Crystal record: WMoCoB2 (Cmmm)

WMoCoB2 was modelled from WMoFeB2 (Cmmm; itself made from Mo2MnB2 by substitution) by replacing Fe by Co.

Method
The geometry is from PBEsol (VASP, 520 eV cutoff) under symmetry constraints. Values from the machine-learned potential SevenNet-l3i5 follow a separate relaxation.

Computing times, on virtual CPUs of a shared server
Method | k-points | One run
PBEsol (VASP) | 5×5×10 | 3.6 min on 2 CPUs
SevenNet-l3i5 | n/a | 1.3 s on 1 CPU
One run is the wall time to compute the 10-atom cell from scratch, at fixed geometry with those k-points, plus any analysis of its bands, orbitals and charges, which differs between methods.

The density of states is a broadened average over interpolated bands, and can be 20% or more from the value at the Fermi level itself. The properties listed below are for a state with no moment on Co.

Structure
The crystal is orthorhombic (Cmmm). Its primitive cell in JSON:
{"lattice_angstrom": [[3.9882, -3.9708, 0.0], [3.9882, 3.9708, 0.0], [0.0, 0.0, 3.2018]], "species": ["B", "B", "B", "B", "Co", "Co", "Mo", "Mo", "W", "W"], "fractional": [[0.385, 0.615, 0.0], [0.615, 0.385, 0.0], [0.1145, 0.1145, 0.0], [0.8855, 0.8855, 0.0], [0.5, 0.0, 0.0], [0.0, 0.5, 0.0], [0.8219, 0.1781, 0.5], [0.1781, 0.8219, 0.5], [0.6789, 0.6789, 0.5], [0.3211, 0.3211, 0.5]]}

Properties
Formation energy (eV/atom): PBEsol gives −0.453, SevenNet-l3i5 gives −0.405
Volume per atom (Å³): PBEsol gives 10.14, SevenNet-l3i5 gives 10.47
Bulk modulus (GPa): SevenNet-l3i5 gives 338
Density of states at E_F (states/eV per atom): PBEsol gives 0.65

It has no band gap in PBEsol, and the states at the Fermi level are mainly Co d and Mo d.

Stability
At 0 K, SevenNet-l3i5 finds no imaginary vibration in a supercell of 20 atoms.